Hexagonal GaB2N3 from first principles

The starting structure is that of BN (P6_3/mmc), with 1/3 of the B replaced by Ga in one ordered arrangement.

Method
The geometry is from r2SCAN+D3(BJ) (VASP, 520 eV cutoff) under symmetry constraints. Values from rev-vdW-DF2 (VASP) follow a separate relaxation.

Computing times, on virtual CPUs of a shared AMD EPYC server
Method | k-points | One run
r2SCAN+D3(BJ) (VASP) | 15×15×2 | 5.6 min on 2 CPUs
rev-vdW-DF2 (VASP) | 15×15×2 | 2.9 min on 4 CPUs
r2SCAN+rVV10 (VASP) | 15×15×2 | 38 min on 2 CPUs
HSEsol (VASP) | 8×8×1 | 14 min on 12 CPUs
One run is the wall time to compute the 12-atom cell from scratch, at fixed geometry with those k-points, plus any analysis of its bands, orbitals and charges, which differs between methods.

A machine-learned potential finds that this structure, once disturbed, distorts and gains at least 507 meV per atom. The density of states is a broadened average over interpolated bands, and can be 20% or more from the value at the Fermi level itself.

Structure
The crystal is hexagonal (P-6m2). Its primitive cell in extended XYZ format, in Å:
12
Lattice="2.586 0 0 -1.293 2.2396 0 0 0 22.61" pbc="T T T"
B 0 0 14.643
B 0 0 0
B 0 0 11.305
B 0 0 7.967
N 1.293 0.747 14.64
N 0 1.493 19.615
N 1.293 0.747 0
N 0 1.493 2.995
N 1.293 0.747 7.97
N 0 1.493 11.305
Ga 0 0 18.471
Ga 0 0 4.139

Properties
Property | r2SCAN+D3(BJ) | rev-vdW-DF2
Formation energy (eV/atom) | −0.301 | −0.284
Volume per atom (Å³) | 10.91 | 10.93
Density of states within 0.4 eV of E_F (states/eV per atom) | 0.23 | 0.28

It has no band gap in r2SCAN+D3(BJ), and the states at the Fermi level are mainly N p.